Tetragonal SrMgBr4 from first principles

This crystal was derived from SrCaF4 (P4/mmm; itself made from CaF2 by substitution) by replacing Ca by Mg, then replacing F by Br.

We optimised the atoms and lattice with plane-wave PBE in Quantum ESPRESSO, keeping the symmetry. We then ran G0W0@PBE (VASP) on the result. For comparison we relaxed it with the machine-learned potential PET-MAD-S 1.6.

Computing times, on virtual CPUs of a shared server
Method | k-points | One run
PBE (Quantum ESPRESSO) | 5×5×4 | 2.7 min on 1 CPU
r2SCAN (GPAW) | 5×5×4 | not given
HSE06 (VASP) | 3×3×2 | not given
G0W0@PBE (VASP) | 2×2×2 | not given
PET-MAD-S 1.6 | n/a | under 1 s on 1 CPU
One run is the wall time to compute the 6-atom cell from scratch, at fixed geometry with those k-points, plus any analysis of its bands, orbitals and charges, which differs between methods.

A machine-learned potential finds that this structure, once disturbed, distorts and gains at least 169 meV per atom. The G0W0@PBE gap is rough, as its k-mesh is coarse. The formation energy's elemental references include the Br2 molecule.

{"space_group": "P4/mmm (No. 123)", "abc_angstrom": [5.032, 5.032, 7.234], "angles": [90, 90, 90], "sites": [["Br", "4i", 0, 0.5, 0.2339], ["Mg", "1a", 0, 0, 0], ["Sr", "1d", 0.5, 0.5, 0.5]]}

Sr has 8 Br at 3.17 Å; Mg has 8 Br at 3.03 Å.

Property | Method and value
Band gap (eV) | PBE gives 1.94, G0W0@PBE gives 3.77
Formation energy (eV/atom) | PBE gives −1.702, PET-MAD-S 1.6 gives −1.957
Volume per atom (Å³) | PBE gives 30.52, PET-MAD-S 1.6 gives 29.79
Harmonic-mean electron mass (m_e) | PBE gives 0.323
Harmonic-mean hole mass (m_e) | PBE gives 0.83
Highest TO phonon at Γ (cm⁻¹) | PET-MAD-S 1.6 gives 189

In PBE the gap is indirect; the valence edge is mainly Br p; the conduction edge is mainly Mg s and Br s.

At 0 K, PBE in the program GPAW finds it unstable, with imaginary vibration at the zone centre (down to 97i cm⁻¹).